Crystal record: SnMgSiGeN4 (Pm)

This crystal was modelled from SnZnGe2N4 (Cm; itself made from SnGeN2 by substitution) by replacing Zn by Mg, then making a 2 + 2 superlattice of Ge and Si (100) planes (on the ordered crystal's own axes).

Method
r2SCAN: meta-GGA DFT (VASP), gave the structure
HSE06@PBE: hybrid DFT (GPAW), at the r2SCAN geometry

Computing times, on virtual CPUs of a shared Intel Xeon server
Method | k-points | One run
r2SCAN (VASP) | 5×4×3 | not given
GLLB-SC (GPAW) | 5×4×3 | 82 s on 6 CPUs
HSE06@PBE (GPAW) | 3×3×2 | 3.1 min on 4 CPUs
One run is the wall time to compute the 16-atom cell from scratch, at fixed geometry with those k-points, plus any analysis of its bands, orbitals and charges, which differs between methods.

A machine-learned potential finds that this structure, once disturbed, distorts and gains at least 13 meV per atom.

Properties
Band gap (eV): r2SCAN gives 1.27, HSE06@PBE gives 1.65
Formation energy (eV/atom): r2SCAN gives −0.513
Volume per atom (Å³): r2SCAN gives 12.69
Harmonic-mean electron mass (m_e): r2SCAN gives 0.589

In r2SCAN the gap is indirect; the valence edge is mainly N p and Sn s. GLLB-SC in the program GPAW disagrees on the band gap, giving 2.49 eV. Local-orbital PBEsol in the program SIESTA disagrees on the band gap, giving 0.85 eV.

Stability
At 0 K, the machine-learned potential PET-OMAD-S finds it unstable, with imaginary vibration at the zone centre (down to 134i cm⁻¹).

Structure
The crystal is monoclinic (Pm). Its primitive cell in extended XYZ format, in Å:
16
Lattice="0 -5.0089 0.0105 -5.5084 0 0 0 -0.2059 -7.3607" pbc="T T T"
N 0 -1.785 -4.423
N -2.754 -4.346 -0.856
N -2.754 -2.002 -6.6
N 0 -4.244 -2.994
N -1.38 -4.443 -5.428
N -4.192 -1.819 -1.895
N -4.128 -4.443 -5.428
N -1.316 -1.819 -1.895
Mg 0 -2.958 -6.139
Mg -2.754 -0.443 -2.623
Si 0 -5.089 -4.544
Si 0 -2.51 -2.841
Ge -2.754 -2.543 -0.95
Ge -2.754 -5.186 -6.479
Sn -2.754 -2.884 -4.639
Sn 0 -0.211 -1.058